Hexagonal YAuSi from first principles

This crystal was derived from YCuSi (P63/mmc) by replacing Cu by Au.

Structure relaxed by PBEsol in our DFT code. Relaxed separately: the hybrid HSE06 (our DFT code), the machine-learned potential PET-OMat-S and r2SCAN (our DFT code).

Computing times, on virtual CPUs of a shared AMD EPYC server
Method | k-points | One run
PBEsol (our DFT code) | 10×10×5 | 25 s on 1 CPU
OFR2 (VASP) | 10×10×5 | not given
r2SCAN (our DFT code) | 10×10×5 | 22 s on 1 CPU
HSE06 (our DFT code) | 8×8×4 | 39 s on 4 CPUs
PET-OMat-S | n/a | under 1 s on 1 CPU
One run is the wall time to compute the 6-atom cell from scratch, at fixed geometry with those k-points, plus any analysis of its bands, orbitals and charges, which differs between methods.

HSE06 tends to make a metal's bands too wide and its moments too large, so a GGA is often nearer to measurement. The density of states is a broadened average over interpolated bands, and can be 20% or more from the value at the Fermi level itself.

data_YAuSi
_symmetry_space_group_name_H-M 'P63/mmc'
_symmetry_Int_Tables_number 194
_cell_length_a 4.24
_cell_length_b 4.24
_cell_length_c 7.729
_cell_angle_alpha 90
_cell_angle_beta 90
_cell_angle_gamma 120
loop_
_atom_site_label
_atom_site_fract_x
_atom_site_fract_y
_atom_site_fract_z
Si1 0.6667 0.3333 0.25
Au1 0.3333 0.6667 0.25
Y1 0 0 0

Property | PBEsol | HSE06 | PET-OMat-S | r2SCAN
Formation energy (eV/atom) | −0.902 | −0.907 | −0.849 | −0.932
Volume per atom (Å³) | 20.05 | 20.62 | 20.71 | 20.67
Bulk modulus (GPa) | 109 | 105 | 93 | 107
Density of states at E_F (states/eV per atom) | 0.39 | 0.37 | n/a | 0.39
Shear modulus (GPa) | 55 | 57 | 46 | 54
Debye temperature from elasticity (K) | 308 | 314 | 284 | 305
Highest phonon at Γ (cm⁻¹) | 329 | 324 | 307 | 324

It has no band gap in PBEsol. It has none in HSE06 either.

A sample of this composition has been made, with a cell that fits P63mc (Fornasini et al., 1992).

At 0 K, PBEsol finds it unstable, with imaginary vibration at the zone centre (down to 61i cm⁻¹).